Relaxed structures: CdHg2Zn2Te5

One point defect at a time was put into CdHg2Zn2Te5: Zn vacancy (site 1 of 2); Hg-on-Zn antisite (site 2 of 2); Te vacancy (next to 2 Hg and 2 Zn). The perfect cell has 30 atoms. Its lattice was held, and the atoms relaxed.

A neutral Zn vacancy (site 1 of 2) in CdHg2Zn2Te5 (Cm), 30-atom cell, relaxed in LDA:
29
Lattice="7.3062 -6.6204 0.0104 7.3062 6.6204 0.0104 -5.3002 0 9.4519" pbc="T T T"
Hg 5.478 -4.357 1.095
Hg 5.478 4.357 1.095
Hg 5.301 0 1.212
Te 8.073 0 1.56
Te 8.144 -4.524 1.698
Te 8.144 4.524 1.698
Zn 8.649 -2.241 2.823
Zn 8.649 2.241 2.823
Te 3.908 -4.408 3.446
Te 3.703 0 3.44
Te 3.908 4.408 3.446
Zn 4.605 -2.135 4.644
Zn 4.605 2.135 4.644
Zn -2.623 0 4.695
Te -0.029 0 4.77
Te 7.198 -2.199 5.031
Te 7.198 2.199 5.031
Hg 0.582 -2.096 6.451
Hg 0.582 2.096 6.451
Hg 7.973 0 6.571
Te 3.345 -2.217 6.968
Te -3.894 0 7.007
Te 3.345 2.217 6.968
Cd 3.997 0 8.496
Cd 3.948 -4.38 8.614
Cd 3.948 4.38 8.614
Te -0.598 -2.178 8.979
Te -0.598 2.178 8.979
Te 6.719 0 9.051

A neutral Hg-on-Zn antisite (site 2 of 2) in CdHg2Zn2Te5 (Cm), 30-atom cell, relaxed in LDA:
30
Lattice="7.3062 -6.6204 0.0104 7.3062 6.6204 0.0104 -5.3002 0 9.4519" pbc="T T T"
Hg 5.344 -0.019 1.041
Hg 5.344 4.433 1.041
Hg 5.389 -4.414 1.092
Te 8.111 -4.414 1.586
Te 8.065 0.006 1.576
Te 8.065 4.407 1.576
Zn 8.691 2.207 2.843
Zn 8.627 -2.19 2.869
Zn 1.32 -0.017 2.859
Te 3.918 -4.414 3.439
Te 3.861 -0.118 3.383
Te 3.861 4.532 3.383
Zn 4.603 -2.234 4.7
Zn 11.909 0.028 4.71
Hg 4.601 2.207 4.705
Te 7.182 -2.21 5.025
Te -0.125 0.003 5.014
Te 7.34 2.207 5.042
Hg 0.692 -2.176 6.506
Hg 7.999 -0.031 6.516
Hg 0.578 2.207 6.531
Te 3.414 -2.191 7.002
Te -3.892 -0.016 6.992
Te 3.28 2.207 7.128
Cd 3.962 -4.414 8.528
Cd 4.017 -0.009 8.571
Cd 4.017 4.422 8.571
Te -0.568 -2.235 8.966
Te 6.738 0.028 8.976
Te -0.635 2.207 9.011

A neutral Te vacancy (next to 2 Hg and 2 Zn) in CdHg2Zn2Te5 (Cm), 30-atom cell, relaxed in LDA:
29
Lattice="7.3062 -6.6204 0.0104 7.3062 6.6204 0.0104 -5.3002 0 9.4519" pbc="T T T"
Hg 5.348 -4.438 1.006
Hg 5.348 0.024 1.006
Hg 5.307 4.414 1.065
Te 8.104 -4.419 1.614
Te 8.104 0.005 1.614
Te 8.071 4.414 1.654
Zn 9.024 -2.207 2.559
Zn 1.321 -0.004 2.98
Zn 8.627 2.211 2.99
Te 3.932 -4.461 3.445
Te 3.932 0.047 3.445
Te 4.056 4.414 3.57
Zn 4.094 -2.207 4.665
Zn -2.602 0.036 4.85
Zn 4.704 2.171 4.86
Te -0.03 0.256 5.194
Te 7.277 1.951 5.204
Hg 7.835 -0.837 6.219
Hg 0.529 3.044 6.209
Hg 0.615 -2.207 6.478
Te 10.559 -0.021 7.016
Te 3.253 2.227 7.006
Te 3.372 -2.207 7.1
Cd 4.058 -4.499 8.556
Cd 4.058 0.086 8.556
Cd 3.956 4.414 8.551
Te 6.796 -0.03 8.89
Te -0.51 2.237 8.88
Te -0.618 -2.207 8.981
